Relaxed structures: ZnInNO

One point defect at a time was put into ZnInNO: O vacancy; In vacancy. The perfect cell has 32 atoms. Its lattice was held, and the atoms relaxed.

ZnInNO (Pmc21), relaxed in r2SCAN+D3(BJ):
{"group": "Pmc2_1", "cell": {"a": 3.446, "b": 5.788, "c": 5.428}, "sites": [["In", "2b", 0.5, 0.3316, 0.0125], ["N", "2b", 0.5, 0.3165, 0.4023], ["O", "2a", 0, 0.1564, 0.8799], ["Zn", "2a", 0, 0.1774, 0.4992]]}

A neutral O vacancy in ZnInNO (Pmc21), 32-atom cell, relaxed in r2SCAN:
31
Lattice="0 5.8103 5.4524 0 -5.8103 5.4524 6.9052 0 -5.4524" pbc="T T T"
O 3.442 -0.907 -0.642
N 5.165 1.855 -0.559
In 5.179 -1.927 0.038
Zn 3.448 1.035 -0.001
In 5.168 3.877 0.119
O 3.387 -4.876 2.09
O 0 0.933 2.125
O 3.518 0.934 2.09
N 1.731 -1.879 2.238
N 5.192 -1.796 2.171
N 5.174 3.932 2.238
Zn 0 -1.034 2.707
Zn 3.449 -1.022 2.728
Zn 3.456 4.788 2.728
In 1.514 -3.985 2.772
In 5.121 -3.851 2.759
In 5.391 1.825 2.772
In 1.784 1.959 2.759
O 0 -0.884 4.801
O 3.464 -0.907 4.81
O 0 4.886 4.832
N 1.72 -3.975 4.932
N 5.185 1.836 4.932
N 1.74 1.855 4.893
Zn 0 1.069 5.239
Zn 0 -4.774 5.503
In 1.727 -1.927 5.49
Zn 3.458 1.035 5.451
In 1.737 3.877 5.571
N 1.713 -1.796 7.623
Zn 0 -1.06 8.232

A neutral O vacancy in ZnInNO (Pmc21), 32-atom cell, relaxed in PBEsol:
31
Lattice="0 5.8021 5.4536 0 -5.8021 5.4536 6.876 0 -5.4536" pbc="T T T"
O 3.428 -0.901 -0.649
N 5.143 1.851 -0.552
In 5.157 -1.93 0.042
Zn 3.43 1.036 -0.001
In 5.148 3.871 0.122
O 3.378 -4.876 2.083
O 0 0.925 2.116
O 3.498 0.926 2.083
N 1.723 -1.876 2.239
N 5.17 -1.791 2.172
N 5.154 3.926 2.239
Zn 0 -1.037 2.71
Zn 3.433 -1.026 2.727
Zn 3.443 4.776 2.728
In 1.51 -3.979 2.771
In 5.104 -3.843 2.769
In 5.366 1.823 2.771
In 1.772 1.959 2.769
O 0 -0.876 4.8
O 3.448 -0.901 4.804
O 0 4.888 4.824
N 1.713 -3.971 4.927
N 5.163 1.831 4.927
N 1.733 1.851 4.901
Zn 0 1.071 5.263
Zn 0 -4.762 5.501
In 1.719 -1.93 5.496
Zn 3.446 1.036 5.453
In 1.728 3.871 5.576
N 1.706 -1.791 7.625
Zn 0 -1.054 8.23

A neutral O vacancy in ZnInNO (Pmc21), 32-atom cell, relaxed in r2SCAN+D3(BJ):
31
Lattice="0 5.7878 5.4281 0 -5.7878 5.4281 6.8918 0 -5.4281" pbc="T T T"
O 3.434 -0.903 -0.642
N 5.157 1.846 -0.548
In 5.168 -1.921 0.031
Zn 3.44 1.031 -0.001
In 5.16 3.867 0.117
O 3.386 -4.859 2.08
O 0 0.928 2.116
O 3.506 0.929 2.08
N 1.726 -1.876 2.234
N 5.185 -1.784 2.16
N 5.166 3.911 2.234
Zn 0 -1.031 2.7
Zn 3.442 -1.021 2.714
Zn 3.45 4.766 2.714
In 1.511 -3.982 2.751
In 5.116 -3.834 2.751
In 5.381 1.806 2.751
In 1.776 1.954 2.751
O 0 -0.877 4.783
O 3.458 -0.903 4.786
O 0 4.871 4.806
N 1.716 -3.964 4.906
N 1.735 1.846 4.88
N 5.176 1.824 4.906
Zn 0 1.064 5.245
Zn 3.452 1.031 5.427
Zn 0 -4.756 5.48
In 1.724 -1.921 5.46
In 1.732 3.867 5.545
N 1.707 -1.784 7.588
Zn 0 -1.026 8.183

A neutral In vacancy in ZnInNO (Pmc21), 32-atom cell, spin-polarized, relaxed in r2SCAN:
31
Lattice="0 5.8103 5.4524 0 -5.8103 5.4524 6.9052 0 -5.4524" pbc="T T T"
O 3.438 -0.909 -0.676
O 6.896 4.877 -0.654
N 5.179 1.826 -0.57
N 5.179 -3.989 -0.269
In 5.179 -1.884 0.005
Zn 3.472 1.033 0.079
Zn 6.886 1.033 0.079
In 5.179 3.827 0.09
O 3.318 0.805 1.999
O 3.433 -4.895 2.072
N 5.179 -1.866 2.145
O 0.019 0.916 2.072
N 1.749 -1.866 2.192
N 5.179 4.302 2.16
Zn 0.081 -0.994 2.729
Zn 3.49 -0.977 2.704
Zn 6.868 -0.977 2.704
Zn 3.372 4.816 2.729
In 1.662 -3.905 2.792
In 5.179 -3.899 2.761
In 1.791 1.906 2.792
O 0.015 -0.909 4.776
O 3.462 -0.934 4.798
N 1.736 -3.971 4.908
N 1.716 1.84 4.908
Zn 0.038 -4.817 5.444
Zn 3.415 0.993 5.444
In 1.723 -1.937 5.522
In 1.73 3.874 5.522
O 0.135 0.805 7.451
N 1.703 -1.866 7.644

A neutral In vacancy in ZnInNO (Pmc21), 32-atom cell, spin-polarized, relaxed in PBEsol:
31
Lattice="0 5.8021 5.4536 0 -5.8021 5.4536 6.876 0 -5.4536" pbc="T T T"
O 3.421 -0.899 -0.684
O 6.868 4.883 -0.668
N 5.157 1.827 -0.581
N 5.157 -3.979 -0.215
In 5.157 -1.884 0.005
Zn 3.457 1.037 0.067
Zn 6.857 1.037 0.067
In 5.157 3.825 0.099
O 3.317 0.795 1.985
O 3.402 -4.896 2.081
N 5.157 -1.852 2.148
O 0.036 0.906 2.081
N 1.735 -1.866 2.195
N 5.157 4.293 2.159
In 5.157 -3.893 2.747
Zn 0.065 -1.004 2.721
Zn 3.463 -0.986 2.701
Zn 6.851 -0.986 2.701
Zn 3.373 4.798 2.721
In 1.636 -3.9 2.8
In 1.802 1.902 2.8
O 0.017 -0.899 4.769
O 3.446 -0.919 4.786
N 1.723 -3.967 4.912
N 1.715 1.835 4.912
Zn 0.03 -4.802 5.462
In 1.718 -1.934 5.527
Zn 3.408 1 5.462
In 1.72 3.868 5.527
O 0.121 0.795 7.438
N 1.703 -1.866 7.648

A neutral In vacancy in ZnInNO (Pmc21), 32-atom cell, spin-polarized, relaxed in r2SCAN+D3(BJ):
31
Lattice="0 5.7878 5.4281 0 -5.7878 5.4281 6.8918 0 -5.4281" pbc="T T T"
O 3.427 -0.899 -0.673
O 6.877 4.854 -0.65
N 5.169 1.814 -0.569
N 5.169 -3.975 -0.289
In 5.169 -1.877 -0.011
Zn 3.467 1.031 0.083
Zn 6.87 1.031 0.083
In 5.169 3.806 0.103
O 3.331 0.816 2.003
O 3.427 -4.88 2.056
N 5.169 -1.86 2.125
O 0.019 0.907 2.056
N 1.754 -1.854 2.187
N 5.169 4.272 2.17
In 5.169 -3.886 2.744
Zn 0.083 -0.995 2.717
Zn 3.491 -0.97 2.693
Zn 6.846 -0.97 2.693
Zn 3.363 4.793 2.717
In 1.662 -3.891 2.778
In 1.784 1.897 2.778
O 0.019 -0.899 4.755
O 3.461 -0.933 4.778
N 1.736 -3.959 4.891
N 1.71 1.829 4.891
Zn 0.035 -4.798 5.41
Zn 3.411 0.99 5.41
In 1.721 -1.927 5.497
In 1.725 3.86 5.497
O 0.115 0.816 7.431
N 1.692 -1.854 7.615
